Relaxed structures: SrAuSi3

In SrAuSi3, one Au atom in 5 was replaced by Zn, Pd or Ag. All runs used one cell of 25 atoms, in which the atoms and the lattice relaxed.

Zn substituting for Au in SrAuSi3 (I4mm), 1 in 5, relaxed in r2SCAN (VASP):
{"group": "I4", "cell": {"a": 9.913, "c": 9.863}, "sites": [["Au", "8c", 0.1005, 0.7005, 0.8661], ["Si", "2a", 0, 0, 0.6259], ["Si", "4b", 0, 0.5, 0.2439], ["Si", "8c", 0.0984, 0.1979, 0.2443], ["Si", "8c", 0.0991, 0.7014, 0.1226], ["Si", "8c", 0.101, 0.2027, 0.743], ["Sr", "2a", 0, 0, 0.9956], ["Sr", "8c", 0.0998, 0.6998, 0.5003], ["Zn", "2a", 0, 0, 0.3731]]}

Zn substituting for Au in SrAuSi3 (I4mm), 1 in 5, relaxed in PBE (VASP):
{"group": "I4", "cell": {"a": 9.97, "c": 9.908}, "sites": [["Au", "8c", 0.1004, 0.7005, 0.867], ["Si", "2a", 0, 0, 0.6269], ["Si", "4b", 0, 0.5, 0.2433], ["Si", "8c", 0.0988, 0.1977, 0.2437], ["Si", "8c", 0.0989, 0.7011, 0.1234], ["Si", "8c", 0.101, 0.2024, 0.7424], ["Sr", "2a", 0, 0, 0.9955], ["Sr", "8c", 0.0998, 0.7, 0.4997], ["Zn", "2a", 0, 0, 0.3737]]}

Pd substituting for Au in SrAuSi3 (I4mm), 1 in 5, relaxed in r2SCAN (VASP):
{"group": "I4", "cell": {"a": 9.835, "c": 9.954}, "sites": [["Au", "8c", 0.1008, 0.3007, 0.1336], ["Pd", "2a", 0, 0, 0.6359], ["Si", "2a", 0, 0, 0.3858], ["Si", "4b", 0, 0.5, 0.256], ["Si", "8c", 0.0967, 0.8059, 0.7523], ["Si", "8c", 0.0995, 0.8008, 0.256], ["Si", "8c", 0.1005, 0.3003, 0.8802], ["Sr", "2a", 0, 0, 0.9993], ["Sr", "8c", 0.1017, 0.3002, 0.4978]]}

Pd substituting for Au in SrAuSi3 (I4mm), 1 in 5, relaxed in PBE (VASP):
{"group": "I4", "cell": {"a": 9.897, "c": 9.988}, "sites": [["Au", "8c", 0.1009, 0.3007, 0.1329], ["Pd", "2a", 0, 0, 0.6355], ["Si", "2a", 0, 0, 0.3857], ["Si", "4b", 0, 0.5, 0.2566], ["Si", "8c", 0.0968, 0.8058, 0.7527], ["Si", "8c", 0.0994, 0.8008, 0.2567], ["Si", "8c", 0.1004, 0.3001, 0.8793], ["Sr", "2a", 0, 0, 0.9994], ["Sr", "8c", 0.1016, 0.3001, 0.498]]}

Ag substituting for Au in SrAuSi3 (I4mm), 1 in 5, relaxed in r2SCAN (VASP):
{"group": "I4", "cell": {"a": 9.909, "c": 9.93}, "sites": [["Ag", "2a", 0, 0, 0.6298], ["Au", "8c", 0.0997, 0.3006, 0.133], ["Si", "2a", 0, 0, 0.3724], ["Si", "4b", 0, 0.5, 0.2567], ["Si", "8c", 0.0993, 0.7987, 0.7575], ["Si", "8c", 0.1004, 0.3, 0.8789], ["Si", "8c", 0.1012, 0.7985, 0.255], ["Sr", "2a", 0, 0, 0.0017], ["Sr", "8c", 0.0999, 0.2994, 0.4993]]}

Ag substituting for Au in SrAuSi3 (I4mm), 1 in 5, relaxed in PBE (VASP):
{"group": "I4", "cell": {"a": 9.964, "c": 9.976}, "sites": [["Ag", "2a", 0, 0, 0.6288], ["Au", "8c", 0.0999, 0.3006, 0.1323], ["Si", "2a", 0, 0, 0.3716], ["Si", "4b", 0, 0.5, 0.2573], ["Si", "8c", 0.0993, 0.7991, 0.758], ["Si", "8c", 0.1003, 0.3, 0.8783], ["Si", "8c", 0.1011, 0.7984, 0.2556], ["Sr", "2a", 0, 0, 0.0021], ["Sr", "8c", 0.1001, 0.2995, 0.4996]]}
